Relaxed structures: ScGa2AlO6

Biaxial strain was applied to ScGa2AlO6 in the (001) plane. Positive strain is tensile. Indices refer to the conventional cell of the ordered crystal (Cm). The atoms and the rest of the lattice relaxed, so that the only stress is the imposed one.

ScGa2AlO6 (Cm), relaxed in LDA:
{"group": "Cm", "cell": {"a": 12.209, "b": 3.035, "c": 5.8, "beta": 103.55}, "sites": [["Al", "2a", 0.1565, 0.5, 0.3121], ["Ga", "2a", 0.0989, 0, 0.8004], ["Ga", "2a", 0.4126, 0.5, 0.2101], ["O", "2a", 0.0124, 0.5, 0.7486], ["O", "2a", 0.1587, 0, 0.1186], ["O", "2a", 0.1669, 0, 0.5463], ["O", "2a", 0.3196, 0.5, 0.4193], ["O", "2a", 0.3323, 0.5, 0.9033], ["O", "2a", 0.4989, 0, 0.2584], ["Sc", "2a", 0.3432, 0, 0.683]]}

ScGa2AlO6 (Cm), +1.5% biaxial strain in the (001) plane, relaxed in LDA:
{"group": "Cm", "cell": {"a": 12.394, "b": 3.08, "c": 5.75, "beta": 103.7}, "sites": [["Al", "2a", 0.1565, 0.5, 0.3105], ["Ga", "2a", 0.0947, 0, 0.7957], ["Ga", "2a", 0.4156, 0.5, 0.2151], ["O", "2a", 0, 0.5, 0.2612], ["O", "2a", 0.0109, 0.5, 0.7454], ["O", "2a", 0.1563, 0, 0.1167], ["O", "2a", 0.1679, 0, 0.5489], ["O", "2a", 0.3189, 0.5, 0.4175], ["O", "2a", 0.3369, 0.5, 0.9049], ["Sc", "2a", 0.3425, 0, 0.6842]]}

ScGa2AlO6 (Cm), +3% biaxial strain in the (001) plane, relaxed in LDA:
{"group": "Cm", "cell": {"a": 12.577, "b": 3.126, "c": 5.708, "beta": 103.99}, "sites": [["Al", "2a", 0.156, 0.5, 0.3096], ["Ga", "2a", 0.0917, 0, 0.7923], ["Ga", "2a", 0.4176, 0.5, 0.2187], ["O", "2a", 0.0005, 0.5, 0.2629], ["O", "2a", 0.0101, 0.5, 0.7436], ["O", "2a", 0.1539, 0, 0.1161], ["O", "2a", 0.1687, 0, 0.5519], ["O", "2a", 0.3184, 0.5, 0.4156], ["O", "2a", 0.3407, 0.5, 0.9049], ["Sc", "2a", 0.3424, 0, 0.6844]]}

ScGa2AlO6 (Cm), +4.5% biaxial strain in the (001) plane, relaxed in LDA:
{"group": "Cm", "cell": {"a": 12.76, "b": 3.171, "c": 5.674, "beta": 104.38}, "sites": [["Al", "2a", 0.1552, 0.5, 0.3093], ["Ga", "2a", 0.0895, 0, 0.7896], ["Ga", "2a", 0.419, 0.5, 0.2213], ["O", "2a", 0.0005, 0.5, 0.2641], ["O", "2a", 0.0098, 0.5, 0.7426], ["O", "2a", 0.1517, 0, 0.1166], ["O", "2a", 0.1695, 0, 0.5553], ["O", "2a", 0.3182, 0.5, 0.4137], ["O", "2a", 0.3439, 0.5, 0.9037], ["Sc", "2a", 0.3427, 0, 0.684]]}

ScGa2AlO6 (Cm), +4.5% biaxial strain in the (001) plane, other dimensions held, relaxed in LDA:
{"group": "Cm", "cell": {"a": 12.761, "b": 3.171, "c": 5.814, "beta": 104.12}, "sites": [["Al", "2a", 0.1539, 0.5, 0.3106], ["Ga", "2a", 0.0917, 0, 0.794], ["Ga", "2a", 0.4168, 0.5, 0.2161], ["O", "2a", 0.0117, 0.5, 0.7447], ["O", "2a", 0.1502, 0, 0.1184], ["O", "2a", 0.1695, 0, 0.556], ["O", "2a", 0.3182, 0.5, 0.4131], ["O", "2a", 0.3457, 0.5, 0.901], ["O", "2a", 0.4987, 0, 0.2648], ["Sc", "2a", 0.3437, 0, 0.6813]]}
